Relaxed structures: Ca2Rh4Sn3Sb

In Ca2Rh4Sn3Sb, one Sn atom in 9 (4-fold site) was replaced by Ga or Bi. All runs used one cell of 30 atoms, in which the atoms and the lattice relaxed.

Ca2Rh4Sn3Sb (C222), relaxed in r2SCAN:
{"group": "C222", "cell": {"a": 6.344, "b": 6.345, "c": 10.608}, "sites": [["Ca", "4k", 0.25, 0.25, 0.7566], ["Rh", "2a", 0, 0, 0], ["Rh", "2b", 0, 0.5, 0], ["Rh", "4k", 0.25, 0.25, 0.3717], ["Sb", "2d", 0, 0, 0.5], ["Sn", "2c", 0, 0.5, 0.5], ["Sn", "4k", 0.25, 0.25, 0.1273]]}

Ca2Rh4Sn3Sb (C222), relaxed in PBEsol:
{"group": "C222", "cell": {"a": 6.29, "b": 6.291, "c": 10.604}, "sites": [["Ca", "4k", 0.25, 0.25, 0.7576], ["Rh", "2a", 0, 0, 0], ["Rh", "2b", 0, 0.5, 0], ["Rh", "4k", 0.25, 0.25, 0.3711], ["Sb", "2d", 0, 0, 0.5], ["Sn", "2c", 0, 0.5, 0.5], ["Sn", "4k", 0.25, 0.25, 0.1282]]}

Ca2Rh4Sn3Sb (started in C222), relaxed in HSE06:
{"group": "P-4m2", "cell": {"a": 4.487, "c": 10.52}, "sites": [["Ca", "2g", 0, 0.5, 0.755], ["Rh", "1a", 0, 0, 0], ["Rh", "1b", 0.5, 0.5, 0], ["Rh", "2g", 0, 0.5, 0.3723], ["Sb", "1d", 0, 0, 0.5], ["Sn", "1c", 0.5, 0.5, 0.5], ["Sn", "2g", 0, 0.5, 0.1262]]}

Ga substituting for Sn (4-fold site) in Ca2Rh4Sn3Sb (C222), 1 in 9, relaxed in r2SCAN:
{"group": "C222", "cell": {"a": 6.322, "b": 18.972, "c": 10.543}, "sites": [["Ca", "4k", 0.25, 0.25, 0.7545], ["Ca", "8l", 0.2489, 0.4173, 0.2456], ["Ga", "2c", 0, 0.5, 0.5], ["Rh", "2a", 0, 0, 0], ["Rh", "2b", 0, 0.5, 0], ["Rh", "4g", 0, 0.1666, 0], ["Rh", "4g", 0, 0.3333, 0], ["Rh", "4k", 0.25, 0.25, 0.3746], ["Rh", "8l", 0.2392, 0.4209, 0.6256], ["Sb", "2d", 0, 0, 0.5], ["Sb", "4h", 0, 0.3348, 0.5], ["Sn", "4h", 0, 0.1642, 0.5], ["Sn", "4k", 0.25, 0.25, 0.1291], ["Sn", "8l", 0.2499, 0.4167, 0.8712]]}

Ga substituting for Sn (4-fold site) in Ca2Rh4Sn3Sb (C222), 1 in 9, relaxed in PBEsol:
{"group": "C222", "cell": {"a": 6.267, "b": 18.806, "c": 10.544}, "sites": [["Ca", "4k", 0.25, 0.25, 0.7553], ["Ca", "8l", 0.249, 0.4173, 0.2446], ["Ga", "2c", 0, 0.5, 0.5], ["Rh", "2a", 0, 0, 0], ["Rh", "2b", 0, 0.5, 0], ["Rh", "4g", 0, 0.1667, 0], ["Rh", "4g", 0, 0.3333, 0], ["Rh", "4k", 0.25, 0.25, 0.374], ["Rh", "8l", 0.2392, 0.421, 0.6264], ["Sb", "2d", 0, 0, 0.5], ["Sb", "4h", 0, 0.3348, 0.5], ["Sn", "4h", 0, 0.1641, 0.5], ["Sn", "4k", 0.25, 0.25, 0.13], ["Sn", "8l", 0.25, 0.4166, 0.8704]]}

Ga substituting for Sn (4-fold site) in Ca2Rh4Sn3Sb (C222), 1 in 9, relaxed in HSE06:
{"group": "C222", "cell": {"a": 6.328, "b": 18.993, "c": 10.445}, "sites": [["Ca", "4k", 0.25, 0.25, 0.7533], ["Ca", "8l", 0.249, 0.4174, 0.2467], ["Ga", "2c", 0, 0.5, 0.5], ["Rh", "2a", 0, 0, 0], ["Rh", "2b", 0, 0.5, 0], ["Rh", "4g", 0, 0.1666, 0], ["Rh", "4g", 0, 0.3333, 0], ["Rh", "4k", 0.25, 0.25, 0.3753], ["Rh", "8l", 0.2396, 0.4206, 0.625], ["Sb", "2d", 0, 0, 0.5], ["Sb", "4h", 0, 0.3346, 0.5], ["Sn", "4h", 0, 0.1642, 0.5], ["Sn", "4k", 0.25, 0.25, 0.128], ["Sn", "8l", 0.25, 0.4166, 0.8723]]}

Bi substituting for Sn (4-fold site) in Ca2Rh4Sn3Sb (C222), 1 in 9, relaxed in r2SCAN:
{"group": "C222", "cell": {"a": 6.388, "b": 19.136, "c": 10.578}, "sites": [["Bi", "2c", 0, 0.5, 0.5], ["Ca", "4k", 0.25, 0.25, 0.7588], ["Ca", "8l", 0.2472, 0.0845, 0.2422], ["Rh", "2a", 0, 0, 0], ["Rh", "2b", 0, 0.5, 0], ["Rh", "4g", 0, 0.166, 0], ["Rh", "4g", 0, 0.3339, 0], ["Rh", "4k", 0.25, 0.25, 0.3692], ["Rh", "8l", 0.2447, 0.0863, 0.6275], ["Sb", "2d", 0, 0, 0.5], ["Sb", "4h", 0, 0.3311, 0.5], ["Sn", "4h", 0, 0.1686, 0.5], ["Sn", "4k", 0.25, 0.25, 0.1245], ["Sn", "8l", 0.2497, 0.417, 0.8727]]}

Bi substituting for Sn (4-fold site) in Ca2Rh4Sn3Sb (C222), 1 in 9, relaxed in PBEsol:
{"group": "C222", "cell": {"a": 6.33, "b": 18.965, "c": 10.583}, "sites": [["Bi", "2c", 0, 0.5, 0.5], ["Ca", "4k", 0.25, 0.25, 0.7594], ["Ca", "8l", 0.2471, 0.0844, 0.2409], ["Rh", "2a", 0, 0, 0], ["Rh", "2b", 0, 0.5, 0], ["Rh", "4g", 0, 0.1661, 0], ["Rh", "4g", 0, 0.3338, 0], ["Rh", "4k", 0.25, 0.25, 0.3689], ["Rh", "8l", 0.2446, 0.0862, 0.6286], ["Sb", "2d", 0, 0, 0.5], ["Sb", "4h", 0, 0.3314, 0.5], ["Sn", "4h", 0, 0.1684, 0.5], ["Sn", "4k", 0.25, 0.25, 0.1257], ["Sn", "8l", 0.2496, 0.417, 0.872]]}

Bi substituting for Sn (4-fold site) in Ca2Rh4Sn3Sb (C222), 1 in 9, relaxed in HSE06:
{"group": "C222", "cell": {"a": 6.384, "b": 19.117, "c": 10.502}, "sites": [["Bi", "2c", 0, 0.5, 0.5], ["Ca", "4k", 0.25, 0.25, 0.7571], ["Ca", "8l", 0.2477, 0.0844, 0.2441], ["Rh", "2a", 0, 0, 0], ["Rh", "2b", 0, 0.5, 0], ["Rh", "4g", 0, 0.166, 0], ["Rh", "4g", 0, 0.334, 0], ["Rh", "4k", 0.25, 0.25, 0.3696], ["Rh", "8l", 0.2454, 0.0861, 0.6264], ["Sb", "2d", 0, 0, 0.5], ["Sb", "4h", 0, 0.3311, 0.5], ["Sn", "4h", 0, 0.1685, 0.5], ["Sn", "4k", 0.25, 0.25, 0.1235], ["Sn", "8l", 0.2499, 0.417, 0.8736]]}
